Relaxed structures: Cu2O

Films of Cu2O with (111) faces were cut to different thicknesses. Each has the bulk's composition, and bare surfaces. The in-plane lattice was held at the bulk's, and all atoms relaxed.

The (111) surface of Cu2O (Pn-3m), 7.4 Å film, relaxed in PBEsol (VASP):
18
Lattice="5.9852 0 0 -2.9926 5.1833 0 0 0 19.1325" pbc="T T F"
O 2.993 1.728 6.491
Cu 0 3.456 7.109
Cu 1.552 0.896 7.214
Cu 4.434 0.896 7.214
Cu 2.993 3.392 7.214
O 0 0 7.704
O 0 3.456 8.972
Cu 0 0 9.566
Cu 2.993 0 9.566
Cu -1.496 2.592 9.566
Cu 1.496 2.592 9.566
O 2.993 1.728 10.161
O 0 0 11.428
Cu 0 1.792 11.918
Cu -1.441 4.288 11.918
Cu 1.441 4.288 11.918
Cu 2.993 1.728 12.023
O 0 3.456 12.642
